Relaxed structures: BaCu2Ga

In BaCu2Ga, every Cu atom was replaced by Li or Ag. Each began in the structure of BaCu2Ga, and the atoms and the lattice relaxed within its symmetry.

BaCu2Ga (R-3m), relaxed in r2SCAN (VASP):
{"group": "R-3m", "cell": {"a": 4.284, "c": 16.98}, "sites": [["Ba", "3a", 0, 0, 0], ["Cu", "6c", 0, 0, 0.1853], ["Ga", "3b", 0, 0, 0.5]]}

BaCu2Ga (R-3m), relaxed in PBEsol (GPAW):
{"group": "R-3m", "cell": {"a": 4.273, "c": 16.765}, "sites": [["Ba", "3a", 0, 0, 0], ["Cu", "6c", 0, 0, 0.1861], ["Ga", "3b", 0, 0, 0.5]]}

BaCu2Ga (R-3m), relaxed in optB86b-vdW (VASP):
{"group": "R-3m", "cell": {"a": 4.289, "c": 16.732}, "sites": [["Ba", "3a", 0, 0, 0], ["Cu", "6c", 0, 0, 0.1881], ["Ga", "3b", 0, 0, 0.5]]}

BaCu2Ga (R-3m), relaxed in TM (VASP):
{"group": "R-3m", "cell": {"a": 4.259, "c": 16.734}, "sites": [["Ba", "3a", 0, 0, 0], ["Cu", "6c", 0, 0, 0.1856], ["Ga", "3b", 0, 0, 0.5]]}

BaCu2Ga (R-3m), relaxed in vdW-DF-C09 (SIESTA):
{"group": "R-3m", "cell": {"a": 4.262, "c": 16.537}, "sites": [["Ba", "3a", 0, 0, 0], ["Cu", "6c", 0, 0, 0.1889], ["Ga", "3b", 0, 0, 0.5]]}

BaLi2Ga (R-3m), relaxed in PBEsol (GPAW):
{"group": "R-3m", "cell": {"a": 4.678, "c": 16.704}, "sites": [["Ba", "3a", 0, 0, 0], ["Ga", "3b", 0, 0, 0.5], ["Li", "6c", 0, 0, 0.1955]]}

BaLi2Ga (R-3m), relaxed in optB86b-vdW (VASP):
{"group": "R-3m", "cell": {"a": 4.661, "c": 16.768}, "sites": [["Ba", "3a", 0, 0, 0], ["Ga", "3b", 0, 0, 0.5], ["Li", "6c", 0, 0, 0.1945]]}

BaLi2Ga (R-3m), relaxed in vdW-DF-C09 (SIESTA):
{"group": "R-3m", "cell": {"a": 4.705, "c": 16.364}, "sites": [["Ba", "3a", 0, 0, 0], ["Ga", "3b", 0, 0, 0.5], ["Li", "6c", 0, 0, 0.1978]]}

BaAg2Ga (R-3m), relaxed in r2SCAN (VASP):
{"group": "R-3m", "cell": {"a": 4.62, "c": 17.23}, "sites": [["Ag", "6c", 0, 0, 0.1953], ["Ba", "3a", 0, 0, 0], ["Ga", "3b", 0, 0, 0.5]]}

BaAg2Ga (R-3m), relaxed in optB86b-vdW (VASP):
{"group": "R-3m", "cell": {"a": 4.616, "c": 16.9}, "sites": [["Ag", "6c", 0, 0, 0.1985], ["Ba", "3a", 0, 0, 0], ["Ga", "3b", 0, 0, 0.5]]}

BaAg2Ga (R-3m), relaxed in vdW-DF-C09 (SIESTA):
{"group": "R-3m", "cell": {"a": 4.587, "c": 16.675}, "sites": [["Ag", "6c", 0, 0, 0.1993], ["Ba", "3a", 0, 0, 0], ["Ga", "3b", 0, 0, 0.5]]}

BaLi2Ga (R-3m), held on the lattice of BaCu2Ga, relaxed in r2SCAN (VASP):
{"group": "R-3m", "cell": {"a": 4.284, "c": 16.979}, "sites": [["Ba", "3a", 0, 0, 0], ["Ga", "3b", 0, 0, 0.5], ["Li", "6c", 0, 0, 0.1929]]}

BaLi2Ga (R-3m), held on the lattice of BaCu2Ga, relaxed in PBEsol (GPAW):
{"group": "R-3m", "cell": {"a": 4.273, "c": 16.766}, "sites": [["Ba", "3a", 0, 0, 0], ["Ga", "3b", 0, 0, 0.5], ["Li", "6c", 0, 0, 0.1976]]}

BaLi2Ga (R-3m), held on the lattice of BaCu2Ga, relaxed in optB86b-vdW (VASP):
{"group": "R-3m", "cell": {"a": 4.289, "c": 16.732}, "sites": [["Ba", "3a", 0, 0, 0], ["Ga", "3b", 0, 0, 0.5], ["Li", "6c", 0, 0, 0.1961]]}

BaLi2Ga (R-3m), held on the lattice of BaCu2Ga, relaxed in TM (VASP):
{"group": "R-3m", "cell": {"a": 4.259, "c": 16.699}, "sites": [["Ba", "3a", 0, 0, 0], ["Ga", "3b", 0, 0, 0.5], ["Li", "6c", 0, 0, 0.1963]]}

BaLi2Ga (R-3m), held on the lattice of BaCu2Ga, relaxed in vdW-DF-C09 (SIESTA):
{"group": "R-3m", "cell": {"a": 4.262, "c": 16.536}, "sites": [["Ba", "3a", 0, 0, 0], ["Ga", "3b", 0, 0, 0.5], ["Li", "6c", 0, 0, 0.1989]]}
